Crystal record: Mn2Co3Au3 (P-4m2)

The starting structure is that of Ni3Fe (Pm-3m), with Fe replaced by Mn and Ni replaced by equal parts of Co and Au in one ordered arrangement.

Quantum ESPRESSO relaxed the cell in PBEsol, with GBRV 1.5 ultrasoft PBEsol pseudopotentials, cutoffs of 45 Ry for the orbitals and 360 Ry for the density, and Gaussian smearing of 0.1 eV. A copy was also relaxed with the machine-learned potential MACE-MPA-0.

Computing times, on virtual CPUs of a shared server
Method | k-points | One run
PBEsol (Quantum ESPRESSO) | 9×9×5 | 3.3 min on 8 CPUs
MACE-MPA-0 | n/a | under 1 s on 1 CPU
One run is the wall time to compute the 8-atom cell from scratch, at fixed geometry with those k-points, plus any analysis of its bands, orbitals and charges, which differs between methods.

The density of states is a broadened average over interpolated bands, and can be 20% or more from the value at the Fermi level itself. The formation energy's elemental references include antiferromagnetic fcc Mn. Bulk Mn2Co3Au3 was computed with parallel spins. At its relaxed geometry under PBEsol, one antiparallel start ends about 115 meV per magnetic atom higher, and no other order was tried. The k-mesh alone can make changes of about 3% in the density of states, so its trend here is hardly resolved.

data_Mn2Co3Au3
_symmetry_space_group_name_H-M 'P-4m2'
_symmetry_Int_Tables_number 115
_cell_length_a 3.808
_cell_length_b 3.808
_cell_length_c 7.469
_cell_angle_alpha 90
_cell_angle_beta 90
_cell_angle_gamma 90
loop_
_atom_site_label
_atom_site_fract_x
_atom_site_fract_y
_atom_site_fract_z
Mn1 0 0 0
Mn2 0 0 0.5
Co1 0.5 0.5 0
Co2 0.5 0 0.2251
Au1 0 0.5 0.2382
Au2 0.5 0.5 0.5

Formation energy (eV/atom): PBEsol gives 0.106, MACE-MPA-0 gives 0.077
Bulk modulus (GPa): MACE-MPA-0 gives 148
Density of states within 0.4 eV of E_F (states/eV per atom): PBEsol gives 0.80

At 0 K, MACE-MPA-0 finds no imaginary vibration in a supercell of 32 atoms. In PBEsol it is unstable against its elements.